Relaxed structures: Sr2Zn3Ga4Ge

One point defect at a time was put into Sr2Zn3Ga4Ge: Ge-on-Ga antisite (site 3 of 3); O interstitial. The perfect cell has 30 atoms. Its lattice was held, and the atoms relaxed.

Sr2Zn3Ga4Ge (P-4m2), relaxed in r2SCAN+D3(BJ):
{"group": "P-4m2", "cell": {"a": 4.324, "c": 10.699}, "sites": [["Ga", "1c", 0.5, 0.5, 0.5], ["Ga", "1d", 0, 0, 0.5], ["Ga", "2g", 0, 0.5, 0.1363], ["Ge", "1b", 0.5, 0.5, 0], ["Sr", "2g", 0, 0.5, 0.7502], ["Zn", "1a", 0, 0, 0], ["Zn", "2g", 0, 0.5, 0.3683]]}

A neutral Ge-on-Ga antisite (site 3 of 3) in Sr2Zn3Ga4Ge (P-4m2), 30-atom cell, relaxed in r2SCAN:
30
Lattice="-4.3586 -4.3586 0 -8.7172 4.3586 0 0 0 -10.7581" pbc="T T T"
Zn -4.359 0 -10.756
Zn -8.705 -0.005 -10.746
Zn -0.013 0.005 -10.746
Ga -10.897 0 -9.315
Ga -6.53 -0.001 -9.298
Ga -2.187 0.001 -9.298
Sr -8.702 -2.181 -8.06
Sr -4.374 -2.177 -8.06
Sr -8.717 2.179 -8.076
Zn -10.897 0 -6.807
Zn -6.541 0.008 -6.789
Zn -2.176 -0.008 -6.789
Ga -6.538 -2.179 -5.379
Ga -13.067 0.004 -5.379
Ga -8.726 -0.004 -5.379
Ga -4.359 0 -5.379
Ga -10.901 2.17 -5.376
Ga -6.533 2.188 -5.376
Zn -8.714 -2.178 -3.962
Zn -4.361 -2.181 -3.962
Zn -8.717 2.179 -3.98
Sr -10.897 0 -2.674
Sr -6.541 0.004 -2.69
Sr -2.177 -0.004 -2.69
Ga -4.371 -2.167 -1.467
Ga -4.346 2.167 -1.467
Ge -8.717 2.179 -1.441
Ge -6.538 -2.179 -0.017
Ge -2.206 -2.171 -0.007
Ge -6.511 2.171 -0.007

A neutral Ge-on-Ga antisite (site 3 of 3) in Sr2Zn3Ga4Ge (P-4m2), 30-atom cell, relaxed in PBEsol:
30
Lattice="-4.325 -4.325 0 -8.65 4.325 0 0 0 -10.6749" pbc="T T T"
Zn -4.337 -4.317 -10.666
Zn -8.638 -0.008 -10.666
Ga -10.812 0 -9.239
Ga -6.48 -0.003 -9.221
Ga -2.17 0.003 -9.221
Sr -8.637 -2.164 -8
Sr -4.338 -2.161 -8
Sr -8.65 2.162 -8.02
Zn -10.812 0 -6.757
Zn -6.491 0.007 -6.74
Zn -2.159 -0.007 -6.74
Ga -6.487 -2.162 -5.338
Ga -12.967 0.001 -5.338
Ga -8.657 -0.001 -5.338
Ga -4.325 0 -5.337
Ga -10.814 2.155 -5.334
Ga -6.486 2.17 -5.334
Zn -8.648 -2.161 -3.932
Zn -4.327 -2.164 -3.932
Zn -8.65 2.162 -3.939
Sr -6.491 0.005 -2.666
Sr -2.159 -0.005 -2.666
Sr -10.812 0 -2.648
Ga -4.339 -2.15 -1.462
Ga -4.311 2.15 -1.462
Ge -8.65 2.162 -1.432
Ge -6.487 -2.162 -0.013
Ge -2.194 -2.153 -0.004
Zn -4.325 0 0.001
Ge -6.456 2.153 -0.004

A neutral Ge-on-Ga antisite (site 3 of 3) in Sr2Zn3Ga4Ge (P-4m2), 30-atom cell, relaxed in r2SCAN+D3(BJ):
30
Lattice="-4.3237 -4.3237 0 -8.6475 4.3237 0 0 0 -10.6994" pbc="T T T"
Zn -8.635 -0.006 -10.688
Zn -4.324 0 -10.697
Zn -0.013 0.006 -10.688
Ga -10.809 0 -9.261
Ga -6.478 0 -9.243
Ga -2.169 0 -9.243
Sr -8.633 -2.164 -8.017
Sr -4.338 -2.16 -8.017
Sr -8.647 2.162 -8.034
Zn -10.809 0 -6.776
Zn -6.489 0.008 -6.758
Zn -2.159 -0.008 -6.758
Ga -4.324 0 -5.35
Ga -6.486 -2.162 -5.35
Ga -12.962 0.003 -5.35
Ga -8.656 -0.003 -5.35
Ga -10.813 2.153 -5.346
Ga -6.482 2.171 -5.346
Zn -8.647 2.162 -3.951
Zn -8.645 -2.161 -3.935
Zn -4.326 -2.163 -3.935
Sr -10.809 0 -2.657
Sr -6.488 0.004 -2.674
Sr -2.159 -0.004 -2.674
Ga -4.336 -2.149 -1.462
Ga -4.311 2.149 -1.462
Ge -8.647 2.162 -1.437
Ge -6.486 -2.162 -0.016
Ge -2.189 -2.154 -0.006
Ge -6.458 2.154 -0.006

A neutral O interstitial in Sr2Zn3Ga4Ge (P-4m2), 30-atom cell, relaxed in r2SCAN:
31
Lattice="-4.3586 -4.3586 0 -8.7172 4.3586 0 0 0 -10.7581" pbc="T T T"
Zn -4.359 -4.34 -10.72
Ge -6.495 -2.184 -10.7
Ge -2.222 -2.175 -10.7
Zn -8.717 0 -10.7
Zn -4.359 -0.019 -10.72
Ge -6.538 2.179 -10.728
Ga -10.91 -0.014 -9.254
Ga -6.524 0.014 -9.254
Ga -2.179 0 -9.257
Sr -8.687 -2.178 -8.073
Sr -4.359 -2.179 -8.086
Sr -8.747 2.178 -8.073
Zn -6.523 -0.057 -6.762
Zn -2.179 0 -6.788
Zn -10.912 0.057 -6.762
Ga -6.538 2.179 -5.648
Ga -6.481 -2.215 -5.366
Ga -2.236 -2.144 -5.366
Ga -8.717 0 -5.395
Ga -4.311 0.009 -5.393
Ga -0.048 -0.009 -5.393
Zn -8.68 -2.181 -3.889
Zn -4.359 -2.179 -3.926
Zn -8.754 2.181 -3.889
O -6.538 2.179 -3.764
Sr -10.895 -0.037 -2.677
Sr -6.54 0.037 -2.677
Sr -2.179 0 -2.662
Ga -8.65 -2.18 -1.37
Ga -4.359 -2.179 -1.434
Ga -8.784 2.18 -1.37

A neutral O interstitial in Sr2Zn3Ga4Ge (P-4m2), 30-atom cell, relaxed in PBEsol:
31
Lattice="-4.325 -4.325 0 -8.65 4.325 0 0 0 -10.6749" pbc="T T T"
Ge -6.487 2.162 -10.651
Zn -4.327 -4.308 -10.636
Ge -6.445 -2.167 -10.616
Ge -2.205 -2.158 -10.616
Zn -8.65 0 -10.617
Zn -4.323 -0.017 -10.636
Ga -10.825 -0.017 -9.18
Ga -6.475 0.017 -9.18
Ga -2.163 0 -9.179
Sr -8.622 -2.162 -8.011
Sr -4.325 -2.162 -8.025
Sr -8.678 2.162 -8.011
Zn -6.475 -0.062 -6.718
Zn -2.163 0 -6.734
Zn -10.825 0.062 -6.718
Ga -6.487 2.162 -5.608
Ga -8.65 0 -5.354
Ga -6.436 -2.195 -5.325
Ga -2.214 -2.13 -5.325
Ga -4.287 0.009 -5.349
Ga -0.038 -0.009 -5.349
Zn -8.608 -2.163 -3.865
Zn -4.325 -2.162 -3.896
Zn -8.692 2.163 -3.865
O -6.487 2.162 -3.709
Sr -10.811 -0.03 -2.649
Sr -6.489 0.03 -2.649
Sr -2.163 0 -2.64
Ga -8.585 -2.164 -1.368
Ga -4.325 -2.162 -1.428
Ga -8.715 2.164 -1.368

A neutral O interstitial in Sr2Zn3Ga4Ge (P-4m2), 30-atom cell, relaxed in r2SCAN+D3(BJ):
31
Lattice="-4.3237 -4.3237 0 -8.6475 4.3237 0 0 0 -10.6994" pbc="T T T"
Zn -4.324 -4.304 -10.661
Zn -4.323 -0.019 -10.661
Ge -6.486 2.162 -10.672
Ge -6.443 -2.166 -10.642
Ge -2.204 -2.157 -10.642
Zn -8.647 0 -10.643
Ga -10.823 -0.015 -9.2
Ga -6.472 0.015 -9.2
Ga -2.162 0 -9.202
Sr -8.619 -2.161 -8.03
Sr -4.324 -2.162 -8.04
Sr -8.676 2.161 -8.03
Zn -2.162 0 -6.754
Zn -6.471 -0.059 -6.73
Zn -10.824 0.059 -6.73
Ga -6.486 2.162 -5.619
Ga -8.647 0 -5.365
Ga -4.279 0.009 -5.363
Ga -0.045 -0.009 -5.363
Ga -6.433 -2.198 -5.337
Ga -2.214 -2.126 -5.337
Zn -8.612 -2.164 -3.866
Zn -4.324 -2.162 -3.903
Zn -8.683 2.164 -3.866
O -6.486 2.162 -3.738
Sr -10.806 -0.026 -2.658
Sr -6.489 0.026 -2.658
Sr -2.162 0 -2.65
Ga -8.583 -2.164 -1.367
Ga -4.324 -2.162 -1.431
Ga -8.712 2.164 -1.367
